Relaxed structures: LiZnCl3

Sheets with different numbers of (010) layers were taken from layered LiZnCl3, stacked as in the bulk. Indices refer to the conventional cell of the ordered crystal (Cmc21). Each sheet stands free in vacuum, and its atoms and in-plane lattice relaxed.

LiZnCl3 (Cmc21), relaxed in LDA (SIESTA):
{"group": "Cmc2_1", "cell": {"a": 3.639, "b": 18.277, "c": 5.981}, "sites": [["Cl", "4a", 0, 0.0579, 0.3107], ["Cl", "4a", 0, 0.2768, 0.7788], ["Cl", "4a", 0, 0.3935, 0.3383], ["Li", "4a", 0, 0.1712, 0.0287], ["Zn", "4a", 0, 0.3848, 0.9702]]}

A sheet of LiZnCl3 (Cmc21), 1 layer, relaxed in r2SCAN+D3(BJ) (our DFT code):
10
Lattice="3.6532 0 0 0 6.0968 0 0 0 20.5261" pbc="T T F"
Cl 0 2.006 6.495
Zn 1.827 2.849 7.588
Cl 1.827 5.063 7.676
Li 0 0.071 8.898
Cl 1.827 1.758 9.6
Cl 0 4.807 10.926
Li 1.827 3.119 11.628
Cl 0 2.014 12.85
Zn 0 5.897 12.938
Cl 1.827 5.055 14.032

A sheet of LiZnCl3 (Cmc21), 1 layer, relaxed in rVV10 (our DFT code):
10
Lattice="3.6833 0 0 -0.0001 6.1468 0 0 0 20.5261" pbc="T T F"
Cl 0 2.018 6.437
Zn 1.842 2.882 7.555
Cl 1.842 5.127 7.66
Li 0 0.055 8.909
Cl 1.842 1.761 9.598
Cl 0 4.834 10.928
Li 1.842 3.128 11.617
Cl 0 2.054 12.866
Zn 0 5.956 12.971
Cl 1.842 5.091 14.09

A sheet of LiZnCl3 (Cmc21), 1 layer, relaxed in LDA (SIESTA):
10
Lattice="3.6174 0 0 0 5.9839 0 0 0 20.5261" pbc="T T F"
Cl 0 1.865 6.759
Cl 1.809 5.017 7.615
Zn 1.809 2.824 7.826
Li 0 0.163 8.809
Cl 1.809 1.661 9.784
Cl 0 4.652 10.742
Li 1.809 3.155 11.717
Zn 0 5.816 12.701
Cl 0 2.025 12.911
Cl 1.809 4.857 13.767

A sheet of LiZnCl3 (Cmc21), 2 layers, relaxed in r2SCAN+D3(BJ) (our DFT code):
20
Lattice="3.6591 0 0 0 6.0931 0 0 0 30.1098" pbc="T T F"
Cl 0 2.004 6.514
Zn 1.83 2.853 7.603
Cl 1.83 5.067 7.667
Li 0 0.084 8.884
Cl 1.83 1.761 9.612
Cl 0 4.802 10.903
Li 1.83 3.135 11.638
Cl 0 2.009 12.847
Zn 0 5.891 12.915
Cl 1.83 5.014 13.976
Cl 1.83 1.967 16.134
Zn 0 2.844 17.194
Cl 0 5.056 17.263
Li 1.83 0.088 18.472
Cl 0 1.755 19.207
Cl 1.83 4.807 20.498
Li 0 3.13 21.226
Cl 1.83 2.021 22.443
Zn 1.83 5.9 22.507
Cl 0 5.051 23.596

A sheet of LiZnCl3 (Cmc21), 2 layers, relaxed in rVV10 (our DFT code):
20
Lattice="3.6901 0 0 -0.0001 6.1466 0 0 0 30.1098" pbc="T T F"
Cl 0 2.018 6.455
Zn 1.845 2.887 7.567
Cl 1.845 5.132 7.655
Li 0 0.065 8.897
Cl 1.845 1.763 9.608
Cl 0 4.832 10.907
Li 1.845 3.145 11.62
Cl 0 2.051 12.858
Zn 0 5.955 12.95
Cl 1.845 5.058 14.038
Cl 1.845 1.985 16.072
Zn 0 2.881 17.159
Cl 0 5.125 17.251
Li 1.845 0.071 18.49
Cl 0 1.759 19.203
Cl 1.845 4.836 20.502
Li 0 3.138 21.213
Cl 1.845 2.059 22.454
Zn 1.845 5.961 22.542
Cl 0 5.091 23.655

A sheet of LiZnCl3 (Cmc21), 2 layers, relaxed in LDA (SIESTA):
20
Lattice="3.6282 0 0 0 5.9828 0 0 0 30.1098" pbc="T T F"
Cl 0 1.873 6.982
Cl 1.814 5.022 7.84
Zn 1.814 2.828 8.045
Li 0 0.168 9.033
Cl 1.814 1.663 10.003
Cl 0 4.654 10.968
Li 1.814 3.159 11.929
Zn 0 5.801 12.939
Cl 0 2.018 13.111
Cl 1.814 4.844 13.992
Cl 1.814 1.852 16.117
Cl 0 5.009 16.999
Zn 0 2.81 17.171
Li 1.814 0.167 18.18
Cl 0 1.662 19.142
Cl 1.814 4.655 20.107
Li 0 3.159 21.077
Zn 1.814 5.819 22.064
Cl 1.814 2.031 22.269
Cl 0 4.864 23.128

A sheet of LiZnCl3 (Cmc21), 3 layers, relaxed in r2SCAN+D3(BJ) (our DFT code):
30
Lattice="3.6611 0 0 0 6.092 0 0 0 39.6935" pbc="T T F"
Cl 0 2.002 6.522
Zn 1.831 2.853 7.608
Cl 1.831 5.067 7.667
Li 0 0.086 8.882
Cl 1.831 1.76 9.617
Cl 0 4.801 10.9
Li 1.831 3.137 11.642
Cl 0 2.011 12.85
Zn 0 5.891 12.912
Cl 1.831 5.013 13.971
Cl 1.831 1.968 16.144
Zn 0 2.848 17.203
Cl 0 5.06 17.256
Li 1.831 0.096 18.462
Cl 0 1.757 19.214
Cl 1.831 4.803 20.48
Li 0 3.142 21.232
Cl 1.831 2.014 22.437
Zn 1.83 5.894 22.491
Cl 0 5.014 23.549
Cl 0 1.967 25.722
Zn 1.831 2.845 26.781
Cl 1.831 5.057 26.843
Li 0 0.091 28.052
Cl 1.831 1.755 28.793
Cl 0 4.806 30.077
Li 1.831 3.132 30.812
Cl 0 2.021 32.027
Zn 0 5.899 32.086
Cl 1.831 5.048 33.172

A sheet of LiZnCl3 (Cmc21), 3 layers, relaxed in rVV10 (our DFT code):
30
Lattice="3.6939 0 0 -0.0001 6.1468 0 0 0 39.6935" pbc="T T F"
Cl 0 2.015 6.471
Zn 1.847 2.888 7.58
Cl 1.847 5.133 7.655
Li 0 0.068 8.893
Cl 1.847 1.762 9.619
Cl 0 4.832 10.903
Li 1.847 3.148 11.63
Cl 0 2.054 12.867
Zn 0 5.957 12.944
Cl 1.847 5.059 14.03
Cl 1.847 1.985 16.088
Zn 0 2.885 17.174
Cl 0 5.128 17.243
Li 1.847 0.078 18.475
Cl 0 1.759 19.214
Cl 1.847 4.832 20.48
Li 0 3.152 21.218
Cl 1.847 2.055 22.45
Zn 1.847 5.958 22.52
Cl 0 5.058 23.605
Cl 0 1.985 25.664
Zn 1.847 2.884 26.749
Cl 1.847 5.127 26.827
Li 0 0.075 28.063
Cl 1.847 1.759 28.79
Cl 0 4.835 30.075
Li 1.847 3.141 30.8
Cl 0 2.06 32.039
Zn 0 5.961 32.113
Cl 1.847 5.088 33.223

A sheet of LiZnCl3 (Cmc21), 3 layers, relaxed in LDA (SIESTA):
30
Lattice="3.6317 0 0 0 5.9829 0 0 0 39.6935" pbc="T T F"
Cl 0 1.874 7.213
Cl 1.816 5.022 8.072
Zn 1.816 2.827 8.276
Li 0 0.166 9.263
Cl 1.816 1.663 10.233
Cl 0 4.655 11.198
Li 1.816 3.161 12.158
Zn 0 5.804 13.168
Cl 0 2.021 13.339
Cl 1.816 4.847 14.22
Cl 1.816 1.854 16.338
Cl 0 5.013 17.223
Zn 0 2.812 17.388
Li 1.816 0.171 18.405
Cl 0 1.666 19.359
Cl 1.816 4.657 20.334
Li 0 3.162 21.289
Zn 1.816 5.804 22.306
Cl 1.816 2.022 22.47
Cl 0 4.846 23.356
Cl 0 1.856 25.473
Cl 1.816 5.012 26.355
Zn 1.816 2.812 26.525
Li 0 0.169 27.535
Cl 1.816 1.663 28.495
Cl 0 4.655 29.46
Li 1.816 3.157 30.43
Zn 0 5.819 31.418
Cl 0 2.031 31.622
Cl 1.816 4.866 32.481
